Relaxed structures: In4YSc3N8

Biaxial strain was applied to In4YSc3N8 in the (11-20) plane. Positive strain is tensile. Indices refer to the conventional cell of the ordered crystal (P3m1). The atoms and the rest of the lattice relaxed, so that the only stress is the imposed one.

In4YSc3N8 (P3m1), -1% biaxial strain in the (11-20) plane, relaxed in r2SCAN (VASP):
{"group": "Cm", "cell": {"a": 6.181, "b": 3.643, "c": 21.692, "beta": 90.0}, "sites": [["In", "2a", 0.1677, 0.5, 0.1184], ["In", "2a", 0.1678, 0.5, 0.3639], ["In", "2a", 0.168, 0.5, 0.6311], ["In", "2a", 0.3324, 0, 0.7594], ["N", "2a", 0.1679, 0.5, 0.9731], ["N", "2a", 0.1681, 0.5, 0.2192], ["N", "2a", 0.1682, 0.5, 0.4643], ["N", "2a", 0.169, 0.5, 0.7322], ["N", "2a", 0.3312, 0, 0.0915], ["N", "2a", 0.3314, 0, 0.3369], ["N", "2a", 0.3317, 0, 0.6021], ["N", "2a", 0.3323, 0, 0.8604], ["Sc", "2a", 0.1683, 0.5, 0.8781], ["Sc", "2a", 0.3321, 0, 0.9943], ["Sc", "2a", 0.3322, 0, 0.2398], ["Y", "2a", 0.3318, 0, 0.4952]]}

In4YSc3N8 (P3m1), -1% biaxial strain in the (11-20) plane, relaxed in PBEsol (VASP):
{"group": "Cm", "cell": {"a": 6.156, "b": 3.63, "c": 21.498, "beta": 90.0}, "sites": [["In", "2a", 0.1675, 0.5, 0.3635], ["In", "2a", 0.1676, 0.5, 0.1179], ["In", "2a", 0.168, 0.5, 0.631], ["In", "2a", 0.3328, 0, 0.7602], ["N", "2a", 0.1678, 0.5, 0.2194], ["N", "2a", 0.1681, 0.5, 0.9731], ["N", "2a", 0.1681, 0.5, 0.4646], ["N", "2a", 0.1694, 0.5, 0.7329], ["N", "2a", 0.331, 0, 0.3366], ["N", "2a", 0.331, 0, 0.0909], ["N", "2a", 0.3317, 0, 0.6022], ["N", "2a", 0.3326, 0, 0.862], ["Sc", "2a", 0.1687, 0.5, 0.8781], ["Sc", "2a", 0.3319, 0, 0.2393], ["Sc", "2a", 0.3322, 0, 0.9934], ["Y", "2a", 0.3317, 0, 0.4951]]}

In4YSc3N8 (P3m1), -2% biaxial strain in the (11-20) plane, relaxed in r2SCAN (VASP):
{"group": "Cm", "cell": {"a": 6.118, "b": 3.686, "c": 21.473, "beta": 90.0}, "sites": [["In", "2a", 0.1687, 0.5, 0.1178], ["In", "2a", 0.1688, 0.5, 0.3632], ["In", "2a", 0.1696, 0.5, 0.6308], ["In", "2a", 0.3317, 0, 0.7594], ["N", "2a", 0.1692, 0.5, 0.2195], ["N", "2a", 0.1695, 0.5, 0.9735], ["N", "2a", 0.1699, 0.5, 0.4646], ["N", "2a", 0.1718, 0.5, 0.733], ["N", "2a", 0.3286, 0, 0.0918], ["N", "2a", 0.3287, 0, 0.3371], ["N", "2a", 0.33, 0, 0.6026], ["N", "2a", 0.3314, 0, 0.8614], ["Sc", "2a", 0.1706, 0.5, 0.8778], ["Sc", "2a", 0.3305, 0, 0.2391], ["Sc", "2a", 0.3308, 0, 0.9937], ["Y", "2a", 0.3301, 0, 0.4947]]}

In4YSc3N8 (P3m1), -2% biaxial strain in the (11-20) plane, relaxed in PBEsol (VASP):
{"group": "Cm", "cell": {"a": 6.094, "b": 3.673, "c": 21.28, "beta": 90.0}, "sites": [["In", "2a", 0.1685, 0.5, 0.3628], ["In", "2a", 0.1687, 0.5, 0.1172], ["In", "2a", 0.1695, 0.5, 0.6307], ["In", "2a", 0.3319, 0, 0.7601], ["N", "2a", 0.1692, 0.5, 0.2197], ["N", "2a", 0.1697, 0.5, 0.4649], ["N", "2a", 0.1698, 0.5, 0.9734], ["N", "2a", 0.1722, 0.5, 0.7337], ["N", "2a", 0.3284, 0, 0.3369], ["N", "2a", 0.3284, 0, 0.0913], ["N", "2a", 0.3298, 0, 0.6028], ["N", "2a", 0.3317, 0, 0.863], ["Sc", "2a", 0.1711, 0.5, 0.8777], ["Sc", "2a", 0.3303, 0, 0.2386], ["Sc", "2a", 0.3309, 0, 0.9927], ["Y", "2a", 0.3299, 0, 0.4946]]}

In4YSc3N8 (P3m1), -3% biaxial strain in the (11-20) plane, relaxed in r2SCAN (VASP):
{"group": "Cm", "cell": {"a": 6.056, "b": 3.731, "c": 21.254, "beta": 90.0}, "sites": [["In", "2a", 0.17, 0.5, 0.3624], ["In", "2a", 0.1701, 0.5, 0.1171], ["In", "2a", 0.1711, 0.5, 0.6305], ["In", "2a", 0.3306, 0, 0.7593], ["N", "2a", 0.1709, 0.5, 0.2198], ["N", "2a", 0.1714, 0.5, 0.9739], ["N", "2a", 0.1718, 0.5, 0.4648], ["N", "2a", 0.1746, 0.5, 0.7339], ["N", "2a", 0.326, 0, 0.0922], ["N", "2a", 0.3261, 0, 0.3374], ["N", "2a", 0.3279, 0, 0.6032], ["N", "2a", 0.3302, 0, 0.8624], ["Sc", "2a", 0.1729, 0.5, 0.8774], ["Sc", "2a", 0.3288, 0, 0.2385], ["Sc", "2a", 0.3294, 0, 0.9931], ["Y", "2a", 0.3282, 0, 0.494]]}

In4YSc3N8 (P3m1), -3% biaxial strain in the (11-20) plane, relaxed in PBEsol (VASP):
{"group": "Cm", "cell": {"a": 6.032, "b": 3.718, "c": 21.063, "beta": 90.0}, "sites": [["In", "2a", 0.1698, 0.5, 0.362], ["In", "2a", 0.17, 0.5, 0.1165], ["In", "2a", 0.171, 0.5, 0.6303], ["In", "2a", 0.3307, 0, 0.76], ["N", "2a", 0.1708, 0.5, 0.2201], ["N", "2a", 0.1716, 0.5, 0.4652], ["N", "2a", 0.1717, 0.5, 0.9738], ["N", "2a", 0.1749, 0.5, 0.7345], ["N", "2a", 0.3257, 0, 0.3372], ["N", "2a", 0.3258, 0, 0.0917], ["N", "2a", 0.3276, 0, 0.6033], ["N", "2a", 0.3306, 0, 0.8639], ["Sc", "2a", 0.1736, 0.5, 0.8773], ["Sc", "2a", 0.3286, 0, 0.2379], ["Sc", "2a", 0.3296, 0, 0.9921], ["Y", "2a", 0.328, 0, 0.494]]}

In4YSc3N8 (P3m1), -3% biaxial strain in the (11-20) plane, other dimensions held, relaxed in r2SCAN (VASP):
{"group": "Cm", "cell": {"a": 6.056, "b": 3.605, "c": 21.254, "beta": 90.0}, "sites": [["In", "2a", 0.1682, 0.5, 0.3631], ["In", "2a", 0.1684, 0.5, 0.1178], ["In", "2a", 0.169, 0.5, 0.6309], ["In", "2a", 0.332, 0, 0.7594], ["N", "2a", 0.1685, 0.5, 0.2194], ["N", "2a", 0.1689, 0.5, 0.4643], ["N", "2a", 0.169, 0.5, 0.9735], ["N", "2a", 0.1706, 0.5, 0.733], ["N", "2a", 0.3297, 0, 0.337], ["N", "2a", 0.3299, 0, 0.0918], ["N", "2a", 0.3308, 0, 0.6029], ["N", "2a", 0.332, 0, 0.8613], ["Sc", "2a", 0.1698, 0.5, 0.8775], ["Sc", "2a", 0.331, 0, 0.239], ["Sc", "2a", 0.3315, 0, 0.9937], ["Y", "2a", 0.3308, 0, 0.4953]]}

In4YSc3N8 (P3m1), -3% biaxial strain in the (11-20) plane, other dimensions held, relaxed in PBEsol (VASP):
{"group": "Cm", "cell": {"a": 6.032, "b": 3.59, "c": 21.063, "beta": 90.0}, "sites": [["In", "2a", 0.168, 0.5, 0.3627], ["In", "2a", 0.1683, 0.5, 0.1173], ["In", "2a", 0.169, 0.5, 0.6308], ["In", "2a", 0.3322, 0, 0.7602], ["N", "2a", 0.1684, 0.5, 0.2196], ["N", "2a", 0.1687, 0.5, 0.4646], ["N", "2a", 0.1692, 0.5, 0.9734], ["N", "2a", 0.1708, 0.5, 0.7336], ["N", "2a", 0.3295, 0, 0.3368], ["N", "2a", 0.3298, 0, 0.0913], ["N", "2a", 0.3307, 0, 0.6031], ["N", "2a", 0.3323, 0, 0.8629], ["Sc", "2a", 0.1701, 0.5, 0.8774], ["Sc", "2a", 0.3308, 0, 0.2385], ["Sc", "2a", 0.3317, 0, 0.9927], ["Y", "2a", 0.3306, 0, 0.4952]]}
